CaTa2Sb2O11 (Cm)

This crystal was modelled from SrTa2V2O11 (Cm) by replacing V by Sb, then replacing Sr by Ca.

VASP relaxed the cell in r2SCAN, with PBE PAW potentials (O, Ca_sv, Sb, Ta_pv), a 520 eV cutoff, Gaussian smearing of 0.02 eV. That geometry also served for the hybrid HSE06 (VASP). A copy was also relaxed with PBEsol (VASP).

Computing times, on virtual CPUs of a shared Intel Xeon server
Method | k-points | One run
r2SCAN (VASP) | 6×6×3 | not given
r2SCAN (GPAW) | 6×6×3 | 46 min on 8 CPUs
PBEsol (VASP) | 6×6×3 | not given
r2SCAN+rVV10 (VASP) | 6×6×3 | not given
MS-B86bl (VASP) | 6×6×3 | not given
HSE06 (VASP) | 3×3×2 | not given
One run is the wall time to compute the 16-atom cell from scratch, at fixed geometry with those k-points, plus any analysis of its bands, orbitals and charges, which differs between methods.

A machine-learned potential finds that this structure, once disturbed, distorts and gains at least 6 meV per atom. Spin-orbit coupling is left out of the properties listed below, though the crystal holds Sb.

The crystal is monoclinic (Cm). Its primitive cell in extended XYZ format, in Å:
16
Lattice="4.6219 -2.9448 0.128 4.6219 2.9448 0.128 -2.8207 0 8.7239" pbc="T T T"
O 1.756 0 2.785
O -0.618 0 8.691
O 5.015 0 0.339
O 4.632 0 7.235
O 7.27 0 4.272
O 4.855 -1.437 4.696
O 4.855 1.437 4.696
O 3.966 1.689 2.009
O 3.966 -1.689 2.009
O 2.167 1.637 6.626
O 2.167 -1.637 6.626
Sb 3.24 0 1.511
Sb 2.772 0 7.279
Ca 6.39 0 8.878
Ta -0.076 0 3.393
Ta 5.858 0 5.447

At 0 K, the machine-learned potential SevenNet-0 finds it unstable, with imaginary vibration at the zone centre (down to 107i cm⁻¹).

Property | Method and value
Band gap (eV) | r2SCAN gives 2.61, HSE06 gives 3.72, PBEsol gives 1.90
Formation energy (eV/atom) | r2SCAN gives −2.365, PBEsol gives −2.206
Volume per atom (Å³) | r2SCAN gives 14.98, PBEsol gives 14.99
Harmonic-mean electron mass (m_e) | r2SCAN gives 0.510, PBEsol gives 0.474

In r2SCAN the gap is nearly direct; the valence edge is mainly O p.